ScOs2Ge2 (I4/mmm)

ScOs2Ge2 was modelled from PuOs2Si2 (I4/mmm) by replacing Si by Ge, then replacing Pu by Sc.

VASP relaxed the cell in PBEsol, with PBE PAW potentials (Sc_sv, Ge_d, Os), a 500 eV cutoff, Gaussian smearing of 0.1 eV. A copy was also relaxed with the hybrid HSE06 (our DFT code), the machine-learned potential MACE-MPA-0 and r2SCAN (our DFT code).

Computing times, on virtual CPUs of a shared AMD EPYC server
Method | k-points | One run
PBEsol (VASP) | 9×9×9 | not given
MGGAC (VASP) | 9×9×9 | not given
r2SCAN (our DFT code) | 9×9×9 | 19 s on 1 CPU
HSE06 (our DFT code) | 7×7×7 | 54 s on 8 CPUs
MACE-MPA-0 | n/a | under 1 s on 1 CPU
One run is the wall time to compute the 5-atom cell from scratch, at fixed geometry with those k-points, plus any analysis of its bands, orbitals and charges, which differs between methods.

HSE06 tends to make a metal's bands too wide and its moments too large, so a GGA is often nearer to measurement. The density of states is a broadened average over interpolated bands, and can be 20% or more from the value at the Fermi level itself.

Property | PBEsol | HSE06 | MACE-MPA-0 | r2SCAN
Formation energy (eV/atom) | −0.247 | −0.324 | −0.258 | −0.281
Volume per atom (Å³) | 16.79 | 16.95 | 17.35 | 16.98
Bulk modulus (GPa) | n/a | n/a | 157 | 174
Density of states at E_F (states/eV per atom) | 0.68 | 0.45 | n/a | 0.63
Shear modulus (GPa) | n/a | n/a | 36 | 53
Debye temperature from elasticity (K) | n/a | n/a | 235 | 284
Highest phonon at Γ (cm⁻¹) | n/a | n/a | 291 | 309

It has no band gap in PBEsol, and the states at the Fermi level are mainly Os d. It has none in HSE06 either.

At 0 K, PBEsol in our DFT code finds no imaginary vibration at the zone centre, though MACE-MPA-0 finds it unstable, with imaginary vibration in a supercell of 40 atoms (down to 68i cm⁻¹).

data_ScOs2Ge2
_symmetry_space_group_name_H-M 'I4/mmm'
_symmetry_Int_Tables_number 139
_cell_length_a 4.151
_cell_length_b 4.151
_cell_length_c 9.748
_cell_angle_alpha 90
_cell_angle_beta 90
_cell_angle_gamma 90
loop_
_atom_site_label
_atom_site_fract_x
_atom_site_fract_y
_atom_site_fract_z
Ge1 0 0 0.3775
Os1 0 0.5 0.25
Sc1 0 0 0